Trigonal SnBi2Sb2Te7 from first principles

This crystal was modelled from PbBi2Sb2Te7 (P3m1; itself made from GeSb4Te7 by substitution) by replacing Pb by Sn.

VASP relaxed the cell in rev-vdW-DF2, with PBE PAW potentials (Sn_d, Sb, Te, Bi_d), a 450 eV cutoff, Gaussian smearing of 0.02 eV. That geometry also served for the hybrid HSE06@PBE (GPAW) and GLLB-SC (GPAW).

Computing times, on virtual CPUs of a shared server
Method | k-points | One run
rev-vdW-DF2 (VASP) | 7×7×1 | not given
GLLB-SC (GPAW) | 7×7×1 | 3.1 min on 2 CPUs
HSE06@PBE (GPAW) | 4×4×1 | 2.5 min on 4 CPUs
One run is the wall time to compute the 12-atom cell from scratch, at fixed geometry with those k-points, plus any analysis of its bands, orbitals and charges, which differs between methods.

The HSE06@PBE k-mesh misses a band edge, which was reached by a step of 0.46 eV along the rev-vdW-DF2 bands. Spin-orbit coupling is left out of the properties listed below, though the crystal holds Bi and Te.

The crystal is trigonal (P3m1). Its primitive cell in POSCAR format:
SnBi2Sb2Te7
1.0
4.3943 0 0
-2.1971 -3.8055 0
0 0 -23.9675
Sb Te Sn Bi
2 7 1 2
Direct
0.3333 0.6667 0.0833
0.6667 0.3333 0.6627
0.6667 0.3333 0.1533
0.3333 0.6667 0.8429
0 0 0.264
0.3333 0.6667 0.5805
0.6667 0.3333 0.4232
0 0 0.0019
0 0 0.7323
0 0 0.5023
0.6667 0.3333 0.9165
0.3333 0.6667 0.337

Property | Method and value
Band gap (eV) | rev-vdW-DF2 gives 0.15, HSE06@PBE gives 0.34, GLLB-SC gives 0.44
Formation energy (eV/atom) | rev-vdW-DF2 gives −0.201
Volume per atom (Å³) | rev-vdW-DF2 gives 33.40
Harmonic-mean electron mass (m_e) | GLLB-SC gives 0.128
Harmonic-mean hole mass (m_e) | GLLB-SC gives 0.07

The rev-vdW-DF2 gap is so narrow that the bands may be crossed or inverted.